Relaxed structures: HfV6Ga6

One point defect at a time was put into HfV6Ga6: V vacancy (site 1 of 2); Hf-on-V antisite (site 2 of 2). The perfect cell has 26 atoms. Its lattice was held, and the atoms relaxed.

HfV6Ga6 (Immm), relaxed in PBEsol:
{"group": "Immm", "cell": {"a": 5.06, "b": 8.718, "c": 8.812}, "sites": [["Ga", "4g", 0, 0.3387, 0], ["Ga", "4h", 0, 0.3269, 0.5], ["Ga", "4i", 0, 0, 0.3159], ["Hf", "2a", 0, 0, 0], ["V", "4j", 0, 0.5, 0.2583], ["V", "8k", 0.25, 0.25, 0.25]]}

HfV6Ga6 (Immm), relaxed in r2SCAN+D3(BJ)-ATM:
{"group": "Immm", "cell": {"a": 5.079, "b": 8.749, "c": 8.837}, "sites": [["Ga", "4g", 0, 0.3395, 0], ["Ga", "4h", 0, 0.3267, 0.5], ["Ga", "4i", 0, 0, 0.3138], ["Hf", "2a", 0, 0, 0], ["V", "4j", 0, 0.5, 0.2585], ["V", "8k", 0.25, 0.25, 0.25]]}

A neutral V vacancy (site 1 of 2) in HfV6Ga6 (Immm), 26-atom cell, relaxed in r2SCAN:
25
Lattice="-2.5504 4.39 4.4338 2.5504 -4.39 4.4338 7.6511 4.39 4.4338" pbc="T T T"
V 1.29 -2.156 2.225
V 1.3 2.16 2.235
V 3.81 2.156 2.225
Ga 2.6 -1.429 4.447
Ga 2.501 1.429 4.447
Ga 5.092 2.84 4.416
Hf 7.604 4.376 4.425
Ga 0.01 2.874 4.463
Ga 0.003 0.031 6.094
Ga 5.098 -0.031 6.094
V 5.101 4.39 6.535
V 1.29 -2.198 6.635
V 3.81 2.198 6.635
V 6.41 2.197 6.622
V 2.55 0 6.743
V 7.651 0 6.704
V 1.25 2.23 6.669
Ga 2.577 4.379 7.257
Ga 7.624 4.401 7.257
Ga 5.081 2.982 8.841
Ga 5.12 5.798 8.841
Hf 5.148 0.014 8.859
Ga 2.54 1.516 8.897
Ga 7.66 1.55 8.85
V 6.342 2.193 11.056

A neutral V vacancy (site 1 of 2) in HfV6Ga6 (Immm), 26-atom cell, relaxed in PBEsol:
25
Lattice="-2.53 4.3592 4.406 2.5298 -4.3592 4.4059 7.5896 4.3592 4.4058" pbc="T T T"
V -1.235 2.156 2.197
Ga 0.055 0.013 2.81
Ga 2.576 -1.407 4.396
Ga 2.484 1.407 4.396
Ga 5.056 2.817 4.406
Ga 0.008 2.889 4.459
Ga 5.061 0.033 5.998
V 5.06 4.359 6.521
V 6.283 -2.153 6.626
V 3.835 -2.139 6.633
V 1.225 2.139 6.633
V -1.223 2.153 6.626
V 3.765 2.203 6.603
V 6.369 2.204 6.594
V 3.75 6.515 6.594
V 2.53 0 6.701
V 7.59 0 6.676
Ga 2.474 4.347 7.216
Hf 5.114 -0.004 8.769
Hf 10.065 0.003 8.769
Ga 7.593 1.542 8.812
Ga 5.034 2.949 8.796
Ga 5.086 5.769 8.796
Ga 2.522 1.47 8.865
Ga 7.588 4.327 10.404

A neutral V vacancy (site 1 of 2) in HfV6Ga6 (Immm), 26-atom cell, relaxed in r2SCAN+D3(BJ)-ATM:
25
Lattice="-2.5395 4.3745 4.4186 2.5395 -4.3745 4.4186 7.6186 4.3745 4.4186" pbc="T T T"
V 1.284 -2.138 2.216
V 1.295 2.138 2.226
Ga 2.591 -1.416 4.432
Ga 2.488 1.416 4.432
Ga 5.071 2.824 4.4
Ga 0.011 2.866 4.447
Hf 7.574 4.363 4.411
Ga 0.005 0.04 6.064
Ga 5.075 -0.04 6.064
V 5.079 4.374 6.509
V 1.286 -2.188 6.611
V 1.245 2.236 6.645
V 3.794 2.188 6.611
V 6.381 2.184 6.598
V 1.256 6.513 6.635
V 2.54 0 6.722
V 7.619 0 6.683
Ga 2.57 4.365 7.249
Ga 7.588 4.383 7.249
Hf 5.124 0.011 8.829
Ga 7.627 1.551 8.818
Ga 5.058 2.974 8.81
Ga 5.1 5.775 8.81
Ga 2.529 1.508 8.865
V 6.317 2.19 11.017

A neutral Hf-on-V antisite (site 2 of 2) in HfV6Ga6 (Immm), 26-atom cell, relaxed in r2SCAN:
26
Lattice="-2.5504 4.39 4.4338 2.5504 -4.39 4.4338 7.6511 4.39 4.4338" pbc="T T T"
Hf 1.275 2.195 2.217
Ga 2.364 -1.379 4.399
Ga 5.11 2.874 4.442
Hf 7.616 4.384 4.44
Ga 2.737 1.379 4.468
Ga -0.067 2.953 4.47
Ga 5.15 0.072 6.052
V 8.903 2.189 6.634
V 0.038 4.344 6.603
V 5.105 4.387 6.572
V 2.512 0.046 6.698
V 7.647 0.003 6.729
V 1.275 2.195 6.651
V 3.849 2.201 6.668
V 6.376 2.195 6.651
V 3.826 6.585 6.651
V 6.299 6.583 6.674
Ga 7.602 4.318 7.249
Ga 2.576 4.371 7.212
Ga 2.618 1.437 8.831
Hf 5.136 0.006 8.861
Ga 7.641 1.516 8.86
Ga 5.131 2.988 8.856
Ga 5.071 5.792 8.88
Ga 7.626 4.409 10.524
V 3.903 2.197 11.061

A neutral Hf-on-V antisite (site 2 of 2) in HfV6Ga6 (Immm), 26-atom cell, relaxed in PBEsol:
26
Lattice="-2.53 4.3592 4.406 2.5298 -4.3592 4.4059 7.5896 4.3592 4.4058" pbc="T T T"
Hf 1.265 2.18 2.203
Ga 2.364 -1.373 4.371
Ga 2.695 1.373 4.441
Ga -0.066 2.917 4.445
Ga 5.07 2.856 4.413
Hf 7.559 4.357 4.413
Ga 5.109 0.068 5.979
V 5.064 4.357 6.53
V 1.265 2.18 6.609
V 3.821 2.185 6.623
V 6.325 2.18 6.609
V 8.828 2.175 6.594
V 0.035 4.319 6.559
V 3.795 6.539 6.609
V 6.246 6.538 6.632
V 2.495 0.041 6.659
V 7.585 0.002 6.688
Ga 2.553 4.34 7.196
Ga 7.54 4.292 7.239
Hf 5.09 0.002 8.805
Ga 2.596 1.442 8.773
Ga 7.579 1.503 8.804
Ga 5.087 2.963 8.8
Ga 5.032 5.756 8.824
Ga 7.566 4.379 10.428
V 3.873 2.181 10.992

A neutral Hf-on-V antisite (site 2 of 2) in HfV6Ga6 (Immm), 26-atom cell, relaxed in r2SCAN+D3(BJ)-ATM:
26
Lattice="-2.5395 4.3745 4.4186 2.5395 -4.3745 4.4186 7.6186 4.3745 4.4186" pbc="T T T"
Hf 1.27 2.187 2.209
Ga 2.354 -1.371 4.384
Ga 5.089 2.861 4.427
Hf 7.584 4.369 4.425
Ga 2.725 1.371 4.454
Ga -0.066 2.938 4.456
Ga 5.128 0.071 6.021
V 5.083 4.372 6.548
V 1.27 2.187 6.628
V 3.832 2.194 6.644
V 6.349 2.187 6.628
V 8.866 2.18 6.612
V 0.036 4.332 6.579
V 3.809 6.562 6.628
V 2.504 0.043 6.677
V 7.614 0.003 6.708
V 6.274 6.558 6.651
Ga 7.57 4.303 7.235
Ga 2.564 4.356 7.196
Hf 5.114 0.005 8.83
Ga 2.606 1.436 8.799
Ga 7.609 1.514 8.829
Ga 5.109 2.98 8.825
Ga 5.049 5.769 8.849
Ga 7.594 4.393 10.479
V 3.884 2.191 11.024
